Relaxed structures: Sc3As2S

The outermost plane of Sc on both faces of a (10-10) film of Sc3As2S was replaced by In, Er or Bi. The film has 18 atoms in its cell. They relaxed, at the in-plane lattice that an earlier step gave it.

A (10-10) film of Sc3As2S, about 10 Å thick ({211} on the underlying cubic axes), relaxed in PBEsol:
18
Lattice="3.7686 0 0 0 9.2199 0 0 0 21.703" pbc="T T F"
As 0 7.545 6.43
Sc 0 3.324 6.824
Sc 1.884 9.012 7.533
S 1.884 4.639 7.67
As 0 1.515 8.584
Sc 0 6.172 8.66
Sc 1.884 3.092 9.786
As 1.884 7.672 9.798
Sc 0 0 10.852
S 0 4.61 10.852
As 1.884 1.548 11.905
Sc 1.884 6.128 11.917
Sc 0 3.047 13.043
As 0 7.705 13.119
S 1.884 4.581 14.033
Sc 1.884 0.208 14.17
Sc 0 5.895 14.879
As 0 1.675 15.273

A (10-10) film of Sc3As2S, about 10 Å thick ({211} on the underlying cubic axes), with In for the outermost Sc, relaxed in PBEsol:
18
Lattice="3.7686 0 0 0 9.2199 0 0 0 21.8413" pbc="T T F"
In 0 3.243 6.215
As 0 7.67 6.506
Sc 1.884 9.1 7.665
S 1.884 4.64 7.776
As 0 1.558 8.636
Sc 0 6.155 8.637
Sc 1.884 3.09 9.768
As 1.884 7.647 9.87
Sc 0 0 10.921
S 0 4.61 10.921
As 1.884 1.573 11.971
Sc 1.884 6.129 12.073
Sc 0 3.065 13.204
As 0 7.662 13.205
S 1.884 4.58 14.065
Sc 1.884 0.12 14.177
As 0 1.55 15.336
In 0 5.977 15.626

A (10-10) film of Sc3As2S, about 10 Å thick ({211} on the underlying cubic axes), with Er for the outermost Sc, spin-polarized, relaxed in PBEsol:
18
Lattice="3.7686 0 0 0 9.2199 0 0 0 21.8413" pbc="T T F"
Er 0 3.28 6.545
As 0 7.581 6.488
Sc 1.884 9.048 7.624
S 1.884 4.655 7.758
As 0 1.526 8.653
Sc 0 6.189 8.708
Sc 1.884 3.081 9.824
As 1.884 7.665 9.871
Sc 0 0 10.921
S 0 4.61 10.921
As 1.884 1.555 11.971
Sc 1.884 6.139 12.018
Sc 0 3.031 13.134
As 0 7.694 13.188
S 1.884 4.565 14.083
Sc 1.884 0.172 14.218
Er 0 5.94 15.296
As 0 1.639 15.353

A (10-10) film of Sc3As2S, about 10 Å thick ({211} on the underlying cubic axes), with Bi for the outermost Sc, relaxed in PBEsol:
18
Lattice="3.7686 0 0 0 9.2199 0 0 0 21.8413" pbc="T T F"
Bi 0 1.168 5.884
As 0 7.76 6.391
S 1.884 4.744 7.733
Sc 1.884 9.022 7.886
As 0 1.621 8.627
Sc 0 6.112 8.639
Sc 1.884 3.239 9.669
As 1.884 7.562 10.014
Sc 0 0 10.921
S 0 4.61 10.921
As 1.884 1.658 11.828
Sc 1.884 5.981 12.173
Sc 0 3.107 13.203
As 0 7.599 13.214
Sc 1.884 0.198 13.956
S 1.884 4.476 14.108
As 0 1.459 15.45
Bi 0 8.052 15.957
